Monoclinic Hf7ZrO4 from first principles

This crystal was derived from Zr2O (Pnnm) by replacing 87.5% of the Zr by Hf in an ordered pattern.

How was it computed?
Structure relaxed by r2SCAN in a DFT program. Relaxed separately: PBEsol and the machine-learned potential SevenNet-0.

Computing times, on virtual CPUs of a shared AMD EPYC server
Method | k-points | One run
r2SCAN | 6×6×6 | 4.8 min on 1 CPU
PBEsol | 6×6×6 | 2.9 min on 1 CPU
SevenNet-0 | n/a | under 1 s on 1 CPU
One run is the wall time to compute the 12-atom cell from scratch, at fixed geometry with those k-points, plus any analysis of its bands, orbitals and charges, which differs between methods.

The density of states is a broadened average over interpolated bands, and can be 20% or more from the value at the Fermi level itself.

Where are the atoms?
The crystal is monoclinic (Cm). Its primitive cell in fractional coordinates:
a, b, c = 5.99, 5.99, 6.529 Å; α, β, γ = 75.09°, 75.25°, 116.24°
O 0.0036 0.0011 0.9999
O 0.499 0.4964 0.9999
O 0.7493 0.25 0.5007
O 0.248 0.7502 0.5018
Hf 0.0522 0.2883 0.6597
Hf 0.5519 0.7881 0.6597
Hf 0.9484 0.7121 0.3403
Hf 0.4476 0.2113 0.3403
Hf 0.4615 0.1999 0.8386
Hf 0.961 0.698 0.8409
Hf 0.0387 0.3019 0.1594
Zr 0.5386 0.8026 0.1588

What is known of its stability?
At 0 K, r2SCAN finds no imaginary vibration at the zone centre, though SevenNet-0 finds it unstable, with imaginary vibration at the zone centre (down to 77i cm⁻¹).

What does the calculation predict?
Formation energy (eV/atom): r2SCAN gives −1.892, PBEsol gives −1.833, SevenNet-0 gives −1.705
Volume per atom (Å³): r2SCAN gives 15.32, PBEsol gives 15.01, SevenNet-0 gives 15.69
Bulk modulus (GPa): PBEsol gives 181
Density of states within 0.4 eV of E_F (states/eV per atom): r2SCAN gives 0.33, PBEsol gives 0.39
Shear modulus (GPa): PBEsol gives 115
Debye temperature from elasticity (K): PBEsol gives 398

It has no band gap in r2SCAN, and the states at the Fermi level are mainly Hf d.